Hf2TiNbGe2 (P-4m2)

This crystal was built from Sc2TiNbGe2 (P-4m2) by replacing Sc by Hf.

We optimised the atoms and lattice with plane-wave r2SCAN in our DFT code, keeping the symmetry. For comparison we relaxed it with PBEsol (our DFT code).

Computing times, on virtual CPUs of a shared Intel Xeon server
Method | k-points | One run
r2SCAN (our DFT code) | 9×9×5 | 85 s on 1 CPU
PBEsol (our DFT code) | 9×9×5 | 58 s on 1 CPU
LAK (VASP) | 9×9×5 | not given
HSE06 (our DFT code) | 7×7×4 | 1.7 min on 4 CPUs
One run is the wall time to compute the 6-atom cell from scratch, at fixed geometry with those k-points, plus any analysis of its bands, orbitals and charges, which differs between methods.

The plasma energy is the unscreened one, from the bands' slopes on the Fermi surface, which was sampled on a fine grid of its own, and not on the k-mesh. It is not the plasmon's energy, which is shifted by transitions between bands. Among metals that have been measured, Drude fits to optical data mostly come within 10% of such values for simple and noble metals. They are up to about 40% lower for transition metals and their compounds, and lower still for strongly correlated ones. The mean over directions is a root mean square. Spin-orbit coupling can matter with Hf: in tests on metals with 5d elements, it lowered the plasma energy by 5% typically and 17% at most. The resistivity is only the part that phonons cause in a perfect, ordered crystal, by the Boltzmann equation with harmonic phonons and no thermal expansion. In tests, half of 74 compounds measured 1.1 to 2 times r2SCAN's value, or 1.2 to 2.1 times PBEsol's, in part from their defects. A quarter measured more, carbides often several times as much, and a few about a third less than was computed. Spin-orbit coupling is left out, and can matter with Hf: in tests with Ta, W, Re, Ir and Pt, leaving it out put the resistivity 4 to 36% low. The mean over directions is the inverse of the mean conductivity, and is near a polycrystal's value.

The crystal is tetragonal (P-4m2). Its primitive cell in extended XYZ format, in Å:
6
Lattice="3.7974 0 0 0 3.7974 0 0 0 7.4487" pbc="T T T"
Hf 0 1.899 2.699
Hf 1.899 0 4.749
Ti 0 0 0
Ge 0 1.899 5.492
Ge 1.899 0 1.957
Nb 1.899 1.899 0

Property | Method and value
Formation energy (eV/atom) | r2SCAN gives −0.727, PBEsol gives −0.721
Volume per atom (Å³) | r2SCAN gives 17.90, PBEsol gives 17.49
Resistivity from phonons at 300 K (mean over directions), in μΩ cm | r2SCAN gives 29.4, PBEsol gives 26.9
Drude plasma energy (mean over directions), in eV | r2SCAN gives 3.75, PBEsol gives 3.77

It has no band gap in r2SCAN, and the states at the Fermi level are mainly Hf d, Ti d and Nb d. It has none in HSE06 either.

At 0 K, r2SCAN finds no imaginary vibration in a supercell of 108 atoms.